Relaxed structures: IrAl3

A uniaxial stress strained IrAl3 along [1-100]. Positive strain is tensile. Indices refer to the conventional cell of the ordered crystal (R-3m). On the cubic axes of the simpler crystal in which Al and Ir aren't told apart, [1-100] is of the type <211>. The atoms and the rest of the lattice relaxed, so that the only stress is the imposed one.

IrAl3 (R-3m), relaxed in vdW-DF-cx (SIESTA):
{"group": "R-3m", "cell": {"a": 2.893, "c": 25.368}, "sites": [["Al", "3b", 0, 0, 0.5], ["Al", "6c", 0, 0, 0.2557], ["Ir", "3a", 0, 0, 0]]}

IrAl3 (R-3m), -0.8% uniaxial strain along [1-100], relaxed in r2SCAN (VASP):
{"group": "C2/m", "cell": {"a": 4.945, "b": 2.883, "c": 8.569, "beta": 101.09}, "sites": [["Al", "2d", 0, 0.5, 0.5], ["Al", "4i", 0.2437, 0.5, 0.2333], ["Ir", "2a", 0, 0, 0]]}

IrAl3 (R-3m), -0.8% uniaxial strain along [1-100], relaxed in PBEsol (Quantum ESPRESSO):
{"group": "C2/m", "cell": {"a": 4.946, "b": 2.884, "c": 8.574, "beta": 101.07}, "sites": [["Al", "2d", 0, 0.5, 0.5], ["Al", "4i", 0.2434, 0.5, 0.2326], ["Ir", "2a", 0, 0, 0]]}

IrAl3 (R-3m), -0.8% uniaxial strain along [1-100], relaxed in vdW-DF-cx (SIESTA):
{"group": "C2/m", "cell": {"a": 4.971, "b": 2.898, "c": 8.634, "beta": 101.05}, "sites": [["Al", "2d", 0, 0.5, 0.5], ["Al", "4i", 0.2436, 0.5, 0.233], ["Ir", "2a", 0, 0, 0]]}

IrAl3 (R-3m), -1.6% uniaxial strain along [1-100], relaxed in r2SCAN (VASP):
{"group": "C2/m", "cell": {"a": 4.905, "b": 2.888, "c": 8.58, "beta": 100.99}, "sites": [["Al", "2d", 0, 0.5, 0.5], ["Al", "4i", 0.2431, 0.5, 0.2336], ["Ir", "2a", 0, 0, 0]]}

IrAl3 (R-3m), -1.6% uniaxial strain along [1-100], relaxed in PBEsol (Quantum ESPRESSO):
{"group": "C2/m", "cell": {"a": 4.906, "b": 2.888, "c": 8.588, "beta": 100.95}, "sites": [["Al", "2d", 0, 0.5, 0.5], ["Al", "4i", 0.2426, 0.5, 0.2328], ["Ir", "2a", 0, 0, 0]]}

IrAl3 (R-3m), -1.6% uniaxial strain along [1-100], relaxed in vdW-DF-cx (SIESTA):
{"group": "C2/m", "cell": {"a": 4.931, "b": 2.902, "c": 8.651, "beta": 100.92}, "sites": [["Al", "2d", 0, 0.5, 0.5], ["Al", "4i", 0.2427, 0.5, 0.2332], ["Ir", "2a", 0, 0, 0]]}

IrAl3 (R-3m), -2.4% uniaxial strain along [1-100], relaxed in r2SCAN (VASP):
{"group": "C2/m", "cell": {"a": 4.865, "b": 2.894, "c": 8.592, "beta": 100.88}, "sites": [["Al", "2d", 0, 0.5, 0.5], ["Al", "4i", 0.2425, 0.5, 0.2338], ["Ir", "2a", 0, 0, 0]]}

IrAl3 (R-3m), -2.4% uniaxial strain along [1-100], relaxed in PBEsol (Quantum ESPRESSO):
{"group": "C2/m", "cell": {"a": 4.866, "b": 2.893, "c": 8.606, "beta": 100.82}, "sites": [["Al", "2d", 0, 0.5, 0.5], ["Al", "4i", 0.2418, 0.5, 0.233], ["Ir", "2a", 0, 0, 0]]}

IrAl3 (R-3m), -2.4% uniaxial strain along [1-100], relaxed in vdW-DF-cx (SIESTA):
{"group": "C2/m", "cell": {"a": 4.891, "b": 2.906, "c": 8.671, "beta": 100.78}, "sites": [["Al", "2d", 0, 0.5, 0.5], ["Al", "4i", 0.2419, 0.5, 0.2334], ["Ir", "2a", 0, 0, 0]]}

IrAl3 (R-3m), -2.4% uniaxial strain along [1-100], other dimensions held, relaxed in r2SCAN (VASP):
{"group": "C2/m", "cell": {"a": 4.865, "b": 2.878, "c": 8.551, "beta": 100.93}, "sites": [["Al", "2d", 0, 0.5, 0.5], ["Al", "4i", 0.2432, 0.5, 0.2345], ["Ir", "2a", 0, 0, 0]]}

IrAl3 (R-3m), -2.4% uniaxial strain along [1-100], other dimensions held, relaxed in PBEsol (Quantum ESPRESSO):
{"group": "C2/m", "cell": {"a": 4.866, "b": 2.879, "c": 8.555, "beta": 100.93}, "sites": [["Al", "2d", 0, 0.5, 0.5], ["Al", "4i", 0.2428, 0.5, 0.2339], ["Ir", "2a", 0, 0, 0]]}

IrAl3 (R-3m), -2.4% uniaxial strain along [1-100], other dimensions held, relaxed in vdW-DF-cx (SIESTA):
{"group": "C2/m", "cell": {"a": 4.891, "b": 2.893, "c": 8.612, "beta": 100.91}, "sites": [["Al", "2d", 0, 0.5, 0.5], ["Al", "4i", 0.2428, 0.5, 0.2342], ["Ir", "2a", 0, 0, 0]]}
